Relaxed structures: GeO2

The crystal structure of GeO2 was changed from P3221 to rutile, P3121 or Pbcn. The composition was held, and the atoms and the lattice relaxed within each structure's symmetry.

GeO2 (Pbcn), relaxed in PBE (GPAW):
{"group": "Pbcn", "cell": {"a": 4.375, "b": 5.409, "c": 4.847}, "sites": [["Ge", "4c", 0, 0.1572, 0.75], ["O", "8d", 0.2324, 0.112, 0.4214]]}
